Relaxed structures: TaNbSi

In TaNbSi, every Nb atom was replaced by Zr, Mo or Hf. Each began in the structure of TaNbSi, and the atoms and the lattice relaxed within its symmetry.

TaNbSi (Fmmm), relaxed in vdW-DF3-opt1 (Quantum ESPRESSO):
{"group": "Fmmm", "cell": {"a": 5.084, "b": 8.696, "c": 8.699}, "sites": [["Nb", "8h", 0, 0.1628, 0.5], ["Si", "8f", 0.25, 0.25, 0.25], ["Ta", "8i", 0, 0, 0.1628]]}

TaNbSi (Fmmm), relaxed in LDA (GPAW):
{"group": "Fmmm", "cell": {"a": 5.035, "b": 8.615, "c": 8.617}, "sites": [["Nb", "8h", 0, 0.1623, 0.5], ["Si", "8f", 0.25, 0.25, 0.25], ["Ta", "8i", 0, 0, 0.1625]]}

TaNbSi (Fmmm), relaxed in r2SCAN+SOC (our DFT code):
{"group": "Fmmm", "cell": {"a": 5.074, "b": 8.734, "c": 8.747}, "sites": [["Nb", "8h", 0, 0.1636, 0.5], ["Si", "8f", 0.25, 0.25, 0.25], ["Ta", "8i", 0, 0, 0.1637]]}

TaNbSi (Fmmm), relaxed in HISS (our DFT code):
{"group": "Fmmm", "cell": {"a": 5.035, "b": 8.714, "c": 8.723}, "sites": [["Nb", "8i", 0, 0, 0.3349], ["Si", "8f", 0.25, 0.25, 0.25], ["Ta", "8h", 0, 0.1648, 0]]}

TaZrSi (Fmmm), relaxed in r2SCAN+SOC (our DFT code):
{"group": "Fmmm", "cell": {"a": 5.178, "b": 8.791, "c": 9.162}, "sites": [["Si", "8f", 0.25, 0.25, 0.25], ["Ta", "8i", 0, 0, 0.1588], ["Zr", "8h", 0, 0.1595, 0.5]]}

TaZrSi (Fmmm), relaxed in HSE06 (our DFT code):
{"group": "Fmmm", "cell": {"a": 5.166, "b": 8.806, "c": 9.143}, "sites": [["Si", "8f", 0.25, 0.25, 0.25], ["Ta", "8i", 0, 0, 0.1587], ["Zr", "8h", 0, 0.1601, 0.5]]}

TaZrSi (Fmmm), relaxed in HISS (our DFT code):
{"group": "Fmmm", "cell": {"a": 5.151, "b": 8.796, "c": 9.127}, "sites": [["Si", "8f", 0.25, 0.25, 0.25], ["Ta", "8i", 0, 0, 0.1589], ["Zr", "8h", 0, 0.1601, 0.5]]}

TaMoSi (Fmmm), relaxed in PBEsol (our DFT code):
{"group": "Fmmm", "cell": {"a": 4.995, "b": 8.413, "c": 8.576}, "sites": [["Mo", "8i", 0, 0, 0.3404], ["Si", "8f", 0.25, 0.25, 0.25], ["Ta", "8h", 0, 0.1616, 0]]}

TaMoSi (Fmmm), relaxed in r2SCAN+SOC (our DFT code):
{"group": "Fmmm", "cell": {"a": 5.012, "b": 8.465, "c": 8.601}, "sites": [["Mo", "8i", 0, 0, 0.3398], ["Si", "8f", 0.25, 0.25, 0.25], ["Ta", "8h", 0, 0.162, 0]]}

TaMoSi (Fmmm), relaxed in HSE06 (our DFT code):
{"group": "Fmmm", "cell": {"a": 5.016, "b": 8.422, "c": 8.581}, "sites": [["Mo", "8i", 0, 0, 0.3403], ["Si", "8f", 0.25, 0.25, 0.25], ["Ta", "8h", 0, 0.1626, 0]]}

TaMoSi (Fmmm), relaxed in HISS (our DFT code):
{"group": "Fmmm", "cell": {"a": 4.998, "b": 8.404, "c": 8.545}, "sites": [["Mo", "8i", 0, 0, 0.3403], ["Si", "8f", 0.25, 0.25, 0.25], ["Ta", "8h", 0, 0.1629, 0]]}

TaHfSi (Fmmm), relaxed in r2SCAN (our DFT code):
{"group": "Fmmm", "cell": {"a": 5.131, "b": 8.788, "c": 9.079}, "sites": [["Hf", "8h", 0, 0.1612, 0.5], ["Si", "8f", 0.25, 0.25, 0.25], ["Ta", "8i", 0, 0, 0.1577]]}

TaHfSi (Fmmm), relaxed in PBEsol (our DFT code):
{"group": "Fmmm", "cell": {"a": 5.11, "b": 8.735, "c": 9.032}, "sites": [["Hf", "8h", 0, 0.1612, 0.5], ["Si", "8f", 0.25, 0.25, 0.25], ["Ta", "8i", 0, 0, 0.1573]]}

TaHfSi (Fmmm), relaxed in vdW-DF3-opt1 (Quantum ESPRESSO):
{"group": "Fmmm", "cell": {"a": 5.124, "b": 8.744, "c": 9.052}, "sites": [["Hf", "8h", 0, 0.1611, 0.5], ["Si", "8f", 0.25, 0.25, 0.25], ["Ta", "8i", 0, 0, 0.1566]]}

TaHfSi (Fmmm), relaxed in LDA (GPAW):
{"group": "Fmmm", "cell": {"a": 5.077, "b": 8.667, "c": 8.979}, "sites": [["Hf", "8h", 0, 0.161, 0.5], ["Si", "8f", 0.25, 0.25, 0.25], ["Ta", "8i", 0, 0, 0.157]]}

TaHfSi (Fmmm), relaxed in r2SCAN+SOC (our DFT code):
{"group": "Fmmm", "cell": {"a": 5.125, "b": 8.787, "c": 9.074}, "sites": [["Hf", "8h", 0, 0.1611, 0.5], ["Si", "8f", 0.25, 0.25, 0.25], ["Ta", "8i", 0, 0, 0.1577]]}

TaHfSi (Fmmm), relaxed in HSE06 (our DFT code):
{"group": "Fmmm", "cell": {"a": 5.128, "b": 8.804, "c": 9.093}, "sites": [["Hf", "8h", 0, 0.1612, 0.5], ["Si", "8f", 0.25, 0.25, 0.25], ["Ta", "8i", 0, 0, 0.1577]]}

TaHfSi (Fmmm), relaxed in HISS (our DFT code):
{"group": "Fmmm", "cell": {"a": 5.111, "b": 8.787, "c": 9.07}, "sites": [["Hf", "8h", 0, 0.1611, 0.5], ["Si", "8f", 0.25, 0.25, 0.25], ["Ta", "8i", 0, 0, 0.1579]]}

TaHfSi (Fmmm), held on the lattice of TaNbSi, relaxed in r2SCAN (our DFT code):
{"group": "Fmmm", "cell": {"a": 5.073, "b": 8.738, "c": 8.747}, "sites": [["Hf", "8h", 0, 0.1588, 0.5], ["Si", "8f", 0.25, 0.25, 0.25], ["Ta", "8i", 0, 0, 0.1589]]}

TaHfSi (Fmmm), held on the lattice of TaNbSi, relaxed in PBEsol (our DFT code):
{"group": "Fmmm", "cell": {"a": 5.064, "b": 8.682, "c": 8.682}, "sites": [["Hf", "8i", 0, 0, 0.3413], ["Si", "8f", 0.25, 0.25, 0.25], ["Ta", "8h", 0, 0.1586, 0]]}

TaHfSi (Fmmm), held on the lattice of TaNbSi, relaxed in r2SCAN+SOC (our DFT code):
{"group": "Fmmm", "cell": {"a": 5.073, "b": 8.734, "c": 8.747}, "sites": [["Hf", "8h", 0, 0.1588, 0.5], ["Si", "8f", 0.25, 0.25, 0.25], ["Ta", "8i", 0, 0, 0.1589]]}

TaHfSi (Fmmm), held on the lattice of TaNbSi, relaxed in HSE06 (our DFT code):
{"group": "Fmmm", "cell": {"a": 5.075, "b": 8.716, "c": 8.72}, "sites": [["Hf", "8i", 0, 0, 0.341], ["Si", "8f", 0.25, 0.25, 0.25], ["Ta", "8h", 0, 0.1588, 0]]}

TaHfSi (Fmmm), held on the lattice of TaNbSi, relaxed in HISS (our DFT code):
{"group": "Fmmm", "cell": {"a": 5.035, "b": 8.715, "c": 8.721}, "sites": [["Hf", "8i", 0, 0, 0.3411], ["Si", "8f", 0.25, 0.25, 0.25], ["Ta", "8h", 0, 0.1591, 0]]}
